Relaxed structures: TiAu4

In TiAu4, a fraction x of the Ti atoms was replaced by Nb. Every composition used one cell of 10 atoms with 2 of these sites, and the atoms and the lattice relaxed.

TiAu4 (I4/m), relaxed in r2SCAN:
{"group": "I4/m", "cell": {"a": 6.551, "c": 3.951}, "sites": [["Au", "8h", 0.1053, 0.7071, 0.5], ["Ti", "2a", 0, 0, 0]]}

TiAu4 (I4/m), relaxed in HSE06:
{"group": "I4/m", "cell": {"a": 6.57, "c": 3.915}, "sites": [["Au", "8h", 0.1048, 0.7078, 0.5], ["Ti", "2a", 0, 0, 0]]}

TiNbAu8 (P4/m), spin-polarized, relaxed in HSE06:
{"group": "P4/m", "cell": {"a": 6.547, "c": 4.021}, "sites": [["Au", "4j", 0.2054, 0.603, 0], ["Au", "4k", 0.1051, 0.2942, 0.5], ["Nb", "1a", 0, 0, 0], ["Ti", "1d", 0.5, 0.5, 0.5]]}

NbAu4 (I4/m), relaxed in PBEsol:
{"group": "I4/m", "cell": {"a": 6.383, "c": 4.161}, "sites": [["Au", "8h", 0.1042, 0.7038, 0.5], ["Nb", "2a", 0, 0, 0]]}
